Co2AlPb2 (P-3m1)

The starting structure is that of Co2AlSi2 (P-3m1), with Si replaced by Pb.

Method
We optimised the atoms and lattice with plane-wave LDA in Quantum ESPRESSO, keeping the symmetry. For comparison we relaxed it with the machine-learned potential SevenNet-l3i5.

Computing times, on virtual CPUs of a shared server
Method | k-points | One run
LDA (Quantum ESPRESSO) | 10×10×5 | 1.8 min on 2 CPUs
SevenNet-l3i5 | n/a | under 1 s on 1 CPU
One run is the wall time to compute the 5-atom cell from scratch, at fixed geometry with those k-points, plus any analysis of its bands, orbitals and charges, which differs between methods.

The density of states is a broadened average over interpolated bands, and can be 20% or more from the value at the Fermi level itself. The properties listed below are for a state with no moment on Co.

Structure
data_Co2AlPb2
_symmetry_space_group_name_H-M 'P-3m1'
_symmetry_Int_Tables_number 164
_cell_length_a 3.984
_cell_length_b 3.984
_cell_length_c 6.607
_cell_angle_alpha 90
_cell_angle_beta 90
_cell_angle_gamma 120
loop_
_atom_site_label
_atom_site_fract_x
_atom_site_fract_y
_atom_site_fract_z
Al1 0 0 0
Co1 0.6667 0.3333 0.0958
Pb1 0.3333 0.6667 0.3123

Properties
Property | LDA | SevenNet-l3i5
Formation energy (eV/atom) | 0.102 | 0.016
Volume per atom (Å³) | 18.17 | 19.38
Bulk modulus (GPa) | n/a | 43
Density of states at E_F (states/eV per atom) | 0.84 | n/a
Highest phonon at Γ (cm⁻¹) | n/a | 335

It has no band gap in LDA, and the states at the Fermi level are mainly Co d. The force field EAM disagrees on the volume per atom, giving 21.72 Å³.

Stability
At 0 K, LDA in the program VASP finds no imaginary vibration at the zone centre. In LDA it is unstable against its elements.